Pb2GeSi9 (P3m1)

Pb2GeSi9 was modelled from Sn2GeSi9 (P3m1; itself made from Si by substitution) by replacing Sn by Pb.

Method
Our DFT code relaxed the cell in r2SCAN, with our DFT code's soft PAW datasets, plane waves to 500 eV, Gaussian smearing of 0.1 eV. A copy was also relaxed with the hybrid HSE06 (our DFT code) and PBEsol (our DFT code).

Computing times, on virtual CPUs of a shared AMD EPYC server
Method | k-points | One run
r2SCAN (our DFT code) | 9×9×2 | 1.8 min on 1 CPU
PBEsol (our DFT code) | 9×9×2 | 37 s on 1 CPU
OFR2 (VASP) | 9×9×2 | not given
SCAN (VASP) | 9×9×2 | not given
HSE12 (our DFT code) | 9×9×2 | 74 s on 6 CPUs
HSE06 (our DFT code) | 9×9×2 | 3.3 min on 6 CPUs
One run is the wall time to compute the 12-atom cell from scratch, at fixed geometry with those k-points, plus any analysis of its bands, orbitals and charges, which differs between methods.

HSE06 tends to make a metal's bands too wide and its moments too large, so a GGA is often nearer to measurement. The density of states is a broadened average over interpolated bands, and can be 20% or more from the value at the Fermi level itself.

Structure
The crystal is trigonal (P3m1). Its primitive cell in POSCAR format:
Pb2GeSi9
1.0
0 3.452 1.993
0 -3.452 1.993
20.1144 0 0
Si Ge Pb
9 1 2
Direct
0.3333 0.6667 0.023
0.3333 0.6667 0.1395
0.6667 0.3333 0.3288
0.3333 0.6667 0.3644
0.6667 0.3333 0.5192
0.3333 0.6667 0.4828
0.6667 0.3333 0.6374
0.3333 0.6667 0.6736
0.6667 0.3333 0.9874
0.3333 0.6667 0.7927
0.6667 0.3333 0.1963
0.6667 0.3333 0.8548

Properties
Property | Method and value
Formation energy (eV/atom) | r2SCAN gives 0.232, HSE06 gives 0.247, PBEsol gives 0.233
Volume per atom (Å³) | r2SCAN gives 23.06, HSE06 gives 22.98, PBEsol gives 22.84
Bulk modulus (GPa) | HSE06 gives 76, PBEsol gives 72
Density of states within 0.4 eV of E_F (states/eV per atom) | r2SCAN gives 0.17, HSE06 gives 0.12, PBEsol gives 0.21
Shear modulus (GPa) | HSE06 gives 45, PBEsol gives 33

It has no band gap in r2SCAN, and the states at the Fermi level are mainly Si p and Si s. It has none in HSE12 or HSE06 either.

Stability
At 0 K, r2SCAN finds no imaginary vibration at the zone centre. In r2SCAN it is unstable against its elements.